Relaxed structures: Ti2V2CN3

In Ti2V2CN3, one N atom in 12 (next to 6 V) was replaced by B, O or P. All runs used one cell of 32 atoms, in which the atoms and the lattice relaxed.

Ti2V2CN3 (R-3m), relaxed in HSE06:
{"group": "R-3m", "cell": {"a": 2.959, "c": 28.593}, "sites": [["C", "3b", 0, 0, 0.5], ["N", "3a", 0, 0, 0], ["N", "6c", 0, 0, 0.2536], ["Ti", "6c", 0, 0, 0.1239], ["V", "6c", 0, 0, 0.3696]]}

B substituting for N (next to 6 V) in Ti2V2CN3 (R-3m), 1 in 12, relaxed in r2SCAN:
{"group": "R-3m", "cell": {"a": 5.952, "c": 28.982}, "sites": [["B", "3a", 0, 0, 0], ["C", "3b", 0, 0, 0.5], ["C", "9d", 0, 0.5, 0.5], ["N", "6c", 0, 0, 0.2528], ["N", "9e", 0, 0.5, 0], ["N", "18h", 0.0025, 0.5013, 0.253], ["Ti", "6c", 0, 0, 0.1247], ["Ti", "18h", 0.0003, 0.5001, 0.124], ["V", "6c", 0, 0, 0.3677], ["V", "18h", 0.0122, 0.5061, 0.6266]]}

B substituting for N (next to 6 V) in Ti2V2CN3 (R-3m), 1 in 12, relaxed in PBEsol:
{"group": "R-3m", "cell": {"a": 5.905, "c": 28.809}, "sites": [["B", "3a", 0, 0, 0], ["C", "3b", 0, 0, 0.5], ["C", "9d", 0, 0.5, 0.5], ["N", "6c", 0, 0, 0.2527], ["N", "9e", 0, 0.5, 0], ["N", "18h", 0.0024, 0.5012, 0.2531], ["Ti", "6c", 0, 0, 0.1242], ["Ti", "18h", 0.0003, 0.5002, 0.1239], ["V", "6c", 0, 0, 0.3705], ["V", "18h", 0.0063, 0.5032, 0.6264]]}

B substituting for N (next to 6 V) in Ti2V2CN3 (R-3m), 1 in 12, relaxed in HSE06:
{"group": "R-3m", "cell": {"a": 5.922, "c": 28.731}, "sites": [["B", "3a", 0, 0, 0], ["C", "3b", 0, 0, 0.5], ["C", "9d", 0, 0.5, 0.5], ["N", "6c", 0, 0, 0.2528], ["N", "9e", 0, 0.5, 0], ["N", "18h", 0.0032, 0.5016, 0.2531], ["Ti", "6c", 0, 0, 0.1245], ["Ti", "18h", 0.0001, 0.5, 0.1239], ["V", "6c", 0, 0, 0.3652], ["V", "18h", 0.014, 0.507, 0.6269]]}

O substituting for N (next to 6 V) in Ti2V2CN3 (R-3m), 1 in 12, relaxed in r2SCAN:
{"group": "R-3m", "cell": {"a": 5.92, "c": 29.231}, "sites": [["C", "3b", 0, 0, 0.5], ["C", "9d", 0, 0.5, 0.5], ["N", "6c", 0, 0, 0.2488], ["N", "9e", 0, 0.5, 0], ["N", "18h", 0.0012, 0.5006, 0.7463], ["O", "3a", 0, 0, 0], ["Ti", "6c", 0, 0, 0.123], ["Ti", "18h", 0.0016, 0.5008, 0.8757], ["V", "6c", 0, 0, 0.3743], ["V", "18h", 0.0369, 0.5184, 0.375]]}

O substituting for N (next to 6 V) in Ti2V2CN3 (R-3m), 1 in 12, relaxed in PBEsol:
{"group": "R-3m", "cell": {"a": 5.883, "c": 28.975}, "sites": [["C", "3b", 0, 0, 0.5], ["C", "9d", 0, 0.5, 0.5], ["N", "6c", 0, 0, 0.2492], ["N", "9e", 0, 0.5, 0], ["N", "18h", 0.0022, 0.5011, 0.746], ["O", "3a", 0, 0, 0], ["Ti", "6c", 0, 0, 0.1228], ["Ti", "18h", 0.0015, 0.5008, 0.876], ["V", "6c", 0, 0, 0.3745], ["V", "18h", 0.0337, 0.5169, 0.3753]]}

O substituting for N (next to 6 V) in Ti2V2CN3 (R-3m), 1 in 12, relaxed in HSE06:
{"group": "R-3m", "cell": {"a": 5.877, "c": 29.15}, "sites": [["C", "3b", 0, 0, 0.5], ["C", "9d", 0, 0.5, 0.5], ["N", "6c", 0, 0, 0.2477], ["N", "9e", 0, 0.5, 0], ["N", "18h", 0.0004, 0.5002, 0.7465], ["O", "3a", 0, 0, 0], ["Ti", "6c", 0, 0, 0.1234], ["Ti", "18h", 0.0014, 0.5007, 0.8757], ["V", "6c", 0, 0, 0.3733], ["V", "18h", 0.0436, 0.5218, 0.3748]]}

P substituting for N (next to 6 V) in Ti2V2CN3 (R-3m), 1 in 12, spin-polarized, relaxed in r2SCAN:
{"group": "R-3m", "cell": {"a": 6.006, "c": 29.515}, "sites": [["C", "3b", 0, 0, 0.5], ["C", "9d", 0, 0.5, 0.5], ["N", "6c", 0, 0, 0.2459], ["N", "9e", 0, 0.5, 0], ["N", "18h", 0.001, 0.5005, 0.7485], ["P", "3a", 0, 0, 0], ["Ti", "6c", 0, 0, 0.1229], ["Ti", "18h", 0.0011, 0.5005, 0.8754], ["V", "6c", 0, 0, 0.3771], ["V", "18h", 0.0491, 0.5246, 0.3759]]}

P substituting for N (next to 6 V) in Ti2V2CN3 (R-3m), 1 in 12, spin-polarized, relaxed in PBEsol:
{"group": "R-3m", "cell": {"a": 5.954, "c": 29.216}, "sites": [["C", "3b", 0, 0, 0.5], ["C", "9d", 0, 0.5, 0.5], ["N", "6c", 0, 0, 0.2463], ["N", "9e", 0, 0.5, 0], ["N", "18h", 0.0018, 0.5009, 0.2526], ["P", "3a", 0, 0, 0], ["Ti", "6c", 0, 0, 0.123], ["Ti", "18h", 0.0014, 0.5007, 0.8755], ["V", "6c", 0, 0, 0.3759], ["V", "18h", 0.0466, 0.5233, 0.3761]]}

P substituting for N (next to 6 V) in Ti2V2CN3 (R-3m), 1 in 12, spin-polarized, relaxed in HSE06 (doubtful):
{"group": "R-3m", "cell": {"a": 5.975, "c": 29.44}, "sites": [["C", "3b", 0, 0, 0.5], ["C", "9d", 0, 0.5, 0.5], ["N", "6c", 0, 0, 0.2453], ["N", "9e", 0, 0.5, 0], ["N", "18h", 0.0044, 0.5022, 0.7495], ["P", "3a", 0, 0, 0], ["Ti", "6c", 0, 0, 0.123], ["Ti", "18h", 0.0003, 0.5001, 0.8757], ["V", "6c", 0, 0, 0.3775], ["V", "18h", 0.0541, 0.527, 0.3758]]}
